Relaxed structures: ScPd3

In ScPd3, every Pd atom was replaced by Ni, Ir or Pt. Each began in the structure of ScPd3, and the atoms and the lattice relaxed within its symmetry.

ScNi3 (Pm-3m), spin-polarized, relaxed in PBEsol (VASP):
{"group": "Pm-3m", "cell": {"a": 3.654}, "sites": [["Ni", "3c", 0, 0.5, 0.5], ["Sc", "1a", 0, 0, 0]]}

ScIr3 (Pm-3m), relaxed in PBEsol (VASP):
{"group": "Pm-3m", "cell": {"a": 3.899}, "sites": [["Ir", "3c", 0, 0.5, 0.5], ["Sc", "1a", 0, 0, 0]]}

ScNi3 (Pm-3m), held on the lattice of ScPd3, spin-polarized, relaxed in PBEsol (VASP):
{"group": "Pm-3m", "cell": {"a": 3.944}, "sites": [["Ni", "3c", 0, 0.5, 0.5], ["Sc", "1a", 0, 0, 0]]}
